Relaxed structures: Al4PAs3

In Al4PAs3, every As atom was replaced by N or Sb. Each began in the structure of Al4PAs3, and the atoms and the lattice relaxed within its symmetry.

Al4PSb3 (R3m), held on the lattice of Al4PAs3, relaxed in r2SCAN (VASP):
{"group": "R3m", "cell": {"a": 3.978, "c": 38.972}, "sites": [["Al", "3a", 0, 0, 0.0066], ["Al", "3a", 0, 0, 0.2521], ["Al", "3a", 0, 0, 0.4981], ["Al", "3a", 0, 0, 0.7434], ["P", "3a", 0, 0, 0.0643], ["Sb", "3a", 0, 0, 0.3159], ["Sb", "3a", 0, 0, 0.5618], ["Sb", "3a", 0, 0, 0.8077]]}
